Relaxed structures: In2AlSb3

In In2AlSb3, every Sb atom was replaced by P, As or Bi. Each began in the structure of In2AlSb3, and the atoms and the lattice relaxed within its symmetry.

In2AlBi3 (P3m1), relaxed in r2SCAN (VASP):
{"group": "P3m1", "cell": {"a": 4.685, "c": 11.487}, "sites": [["Al", "1a", 0, 0, 0.9993], ["Bi", "1a", 0, 0, 0.2391], ["Bi", "1b", "1/3", "2/3", 0.9275], ["Bi", "1c", "2/3", "1/3", 0.5826], ["In", "1b", "1/3", "2/3", 0.6724], ["In", "1c", "2/3", "1/3", 0.3291]]}

In2AlBi3 (P3m1), relaxed in LDA (CP2K):
{"group": "P3m1", "cell": {"a": 4.609, "c": 11.29}, "sites": [["Al", "1a", 0, 0, 0.999], ["Bi", "1a", 0, 0, 0.2395], ["Bi", "1b", "1/3", "2/3", 0.9273], ["Bi", "1c", "2/3", "1/3", 0.5827], ["In", "1b", "1/3", "2/3", 0.6724], ["In", "1c", "2/3", "1/3", 0.3292]]}

In2AlBi3 (P3m1), held on the lattice of In2AlSb3, relaxed in r2SCAN (VASP):
{"group": "P3m1", "cell": {"a": 4.546, "c": 11.143}, "sites": [["Al", "1a", 0, 0, 0.9978], ["Bi", "1a", 0, 0, 0.2381], ["Bi", "1b", "1/3", "2/3", 0.9287], ["Bi", "1c", "2/3", "1/3", 0.5826], ["In", "1b", "1/3", "2/3", 0.6736], ["In", "1c", "2/3", "1/3", 0.3293]]}

In2AlBi3 (P3m1), held on the lattice of In2AlSb3, relaxed in PBEsol (VASP):
{"group": "P3m1", "cell": {"a": 4.527, "c": 11.086}, "sites": [["Al", "1a", 0, 0, 0.9969], ["Bi", "1a", 0, 0, 0.238], ["Bi", "1b", "1/3", "2/3", 0.9291], ["Bi", "1c", "2/3", "1/3", 0.5827], ["In", "1b", "1/3", "2/3", 0.6739], ["In", "1c", "2/3", "1/3", 0.3293]]}
